Relaxed structures: Li2SrGeS4

The amount of Cl in strained Li2SrGeS4 was varied, by putting it in place of one S atom in cells of 32 and 8 atoms. In each cell the atoms and the lattice normal to the strained plane relaxed.

Li2SrGeS4 (I-42m), under +0.8% of biaxial strain in the (001) plane, relaxed in r2SCAN (GPAW):
{"group": "I-42m", "cell": {"a": 6.505, "c": 7.913}, "sites": [["Ge", "2b", 0, 0, 0.5], ["Li", "4d", 0, 0.5, 0.25], ["S", "8i", 0.1969, 0.1969, 0.661], ["Sr", "2a", 0, 0, 0]]}

Cl substituting for S in Li2SrGeS4 (I-42m), under +0.8% of biaxial strain in the (001) plane, 6.25% Cl, spin-polarized, relaxed in LDA (GPAW):
32
Lattice="6.5047 6.5047 0 -6.5044 6.5044 -0.0487 0.0298 -6.5345 7.5715" pbc="T T T"
Ge -3.25 3.25 -0.014
Ge 3.248 3.257 0.011
S -1.967 4.579 1.217
S 1.926 8.472 1.217
S 1.965 1.956 1.279
S 4.549 4.54 1.279
Li 0.007 3.322 1.766
Li 3.182 6.498 1.766
Li -3.243 6.506 1.867
Li -0.001 9.747 1.867
Cl -1.453 1.453 2.261
S -5.139 5.139 2.441
S 1.301 5.204 2.49
S -1.278 7.782 2.509
Sr -3.274 3.274 3.739
Ge 0.085 -0.085 3.829
Sr 3.272 3.232 3.814
Ge 0.018 6.487 3.754
S -5.176 1.249 5.014
S -1.249 5.176 5.014
S -1.269 -1.364 5.109
S 1.364 1.269 5.109
Li 0.027 -3.302 5.699
Li -3.215 -0.045 5.688
Li 3.302 -0.027 5.699
Li 0.045 3.215 5.688
S 1.99 -1.99 6.329
S -1.946 1.946 6.26
S 4.589 1.916 6.327
S 1.998 4.507 6.285
Sr 0.013 -0.013 7.538
Sr 0.062 6.443 7.51

Cl substituting for S in Li2SrGeS4 (I-42m), under +0.8% of biaxial strain in the (001) plane, 25% Cl, spin-polarized, relaxed in LDA (GPAW):
8
Lattice="-3.153 3.153 3.6984 3.344 -3.344 3.9986 3.1569 3.3478 -3.8485" pbc="T T T"
S 1.958 1.827 1.355
Li 0.083 3.249 1.836
Li 3.252 -0.079 1.986
Cl -1.377 1.377 2.317
S 1.434 -1.434 2.619
Sr 3.304 -3.304 3.968
Ge 0.151 -0.151 3.957
S 1.521 1.198 5.204

Cl substituting for S in Li2SrGeS4 (I-42m), under +0.8% of biaxial strain in the (001) plane, 25% Cl, spin-polarized, relaxed in r2SCAN (GPAW) (doubtful: it relaxed to a cell whose proportions differ from the given one's by over 8%):
8
Lattice="-3.0756 3.0756 3.9339 3.4277 -3.4277 4.5217 3.0763 3.4284 -4.2278" pbc="T T T"
S 2.004 1.775 1.413
Li 0.124 3.225 1.951
Li 3.279 -0.124 2.245
Cl -1.325 1.325 2.491
S 1.487 -1.487 3.066
Sr 3.345 -3.345 4.42
Ge 0.245 -0.245 4.432
S 1.654 1.072 5.641
